Relaxed structures: Hf2TaNi2Si3

Biaxial strain was applied to Hf2TaNi2Si3 in the (001) plane. Positive strain is tensile. Indices refer to the conventional cell of the ordered crystal (Cm). The atoms and the rest of the lattice relaxed, so that the only stress is the imposed one.

Hf2TaNi2Si3 (Cm), -0.8% biaxial strain in the (001) plane, relaxed in PBEsol (VASP):
{"group": "Cm", "cell": {"a": 9.507, "b": 3.749, "c": 12.803, "beta": 90.34}, "sites": [["Hf", "2a", 0.072, 0.5, 0.3825], ["Hf", "2a", 0.3675, 0.5, 0.2471], ["Hf", "2a", 0.4272, 0, 0.6196], ["Hf", "2a", 0.4318, 0, 0.8822], ["Ni", "2a", 0.2162, 0.5, 0.5966], ["Ni", "2a", 0.2197, 0.5, 0.9066], ["Ni", "2a", 0.2815, 0, 0.4035], ["Ni", "2a", 0.2837, 0, 0.0937], ["Si", "2a", 0.1162, 0, 0.5416], ["Si", "2a", 0.1183, 0, 0.9609], ["Si", "2a", 0.155, 0, 0.2467], ["Si", "2a", 0.3376, 0.5, 0.7512], ["Si", "2a", 0.3822, 0.5, 0.4619], ["Si", "2a", 0.3876, 0.5, 0.0384], ["Ta", "2a", 0.0723, 0.5, 0.1167], ["Ta", "2a", 0.1313, 0, 0.7511]]}

Hf2TaNi2Si3 (Cm), -1.6% biaxial strain in the (001) plane, relaxed in PBEsol (VASP):
{"group": "Cm", "cell": {"a": 9.43, "b": 3.718, "c": 12.893, "beta": 90.31}, "sites": [["Hf", "2a", 0.072, 0.5, 0.3827], ["Hf", "2a", 0.3677, 0.5, 0.2469], ["Hf", "2a", 0.4273, 0, 0.6196], ["Hf", "2a", 0.4315, 0, 0.8823], ["Ni", "2a", 0.216, 0.5, 0.5984], ["Ni", "2a", 0.2196, 0.5, 0.9053], ["Ni", "2a", 0.2818, 0, 0.4015], ["Ni", "2a", 0.2838, 0, 0.0949], ["Si", "2a", 0.1176, 0, 0.5406], ["Si", "2a", 0.1191, 0, 0.9615], ["Si", "2a", 0.1545, 0, 0.2466], ["Si", "2a", 0.3383, 0.5, 0.7513], ["Si", "2a", 0.3806, 0.5, 0.4628], ["Si", "2a", 0.3864, 0.5, 0.0381], ["Ta", "2a", 0.0727, 0.5, 0.1164], ["Ta", "2a", 0.1311, 0, 0.7512]]}

Hf2TaNi2Si3 (Cm), -2.4% biaxial strain in the (001) plane, relaxed in PBEsol (VASP):
{"group": "Cm", "cell": {"a": 9.353, "b": 3.688, "c": 12.987, "beta": 90.29}, "sites": [["Hf", "2a", 0.0718, 0.5, 0.3827], ["Hf", "2a", 0.3679, 0.5, 0.2467], ["Hf", "2a", 0.4276, 0, 0.6196], ["Hf", "2a", 0.4312, 0, 0.8824], ["Ni", "2a", 0.2158, 0.5, 0.6], ["Ni", "2a", 0.2194, 0.5, 0.904], ["Ni", "2a", 0.2821, 0, 0.3996], ["Ni", "2a", 0.2838, 0, 0.0962], ["Si", "2a", 0.1191, 0, 0.5396], ["Si", "2a", 0.1201, 0, 0.9623], ["Si", "2a", 0.1541, 0, 0.2465], ["Si", "2a", 0.3391, 0.5, 0.7513], ["Si", "2a", 0.379, 0.5, 0.4637], ["Si", "2a", 0.3852, 0.5, 0.0378], ["Ta", "2a", 0.0729, 0.5, 0.1163], ["Ta", "2a", 0.1309, 0, 0.7512]]}

Hf2TaNi2Si3 (Cm), -2.4% biaxial strain in the (001) plane, other dimensions held, relaxed in PBEsol (VASP):
{"group": "Cm", "cell": {"a": 9.353, "b": 3.688, "c": 12.721, "beta": 90.35}, "sites": [["Hf", "2a", 0.0716, 0.5, 0.3825], ["Hf", "2a", 0.3675, 0.5, 0.2472], ["Hf", "2a", 0.4276, 0, 0.6195], ["Hf", "2a", 0.4316, 0, 0.8822], ["Ni", "2a", 0.2162, 0.5, 0.5976], ["Ni", "2a", 0.2196, 0.5, 0.9056], ["Ni", "2a", 0.2815, 0, 0.4023], ["Ni", "2a", 0.2837, 0, 0.0946], ["Si", "2a", 0.1169, 0, 0.5407], ["Si", "2a", 0.1186, 0, 0.9614], ["Si", "2a", 0.1544, 0, 0.2468], ["Si", "2a", 0.3388, 0.5, 0.7512], ["Si", "2a", 0.3815, 0.5, 0.4626], ["Si", "2a", 0.3869, 0.5, 0.0382], ["Ta", "2a", 0.0724, 0.5, 0.1166], ["Ta", "2a", 0.1313, 0, 0.7511]]}
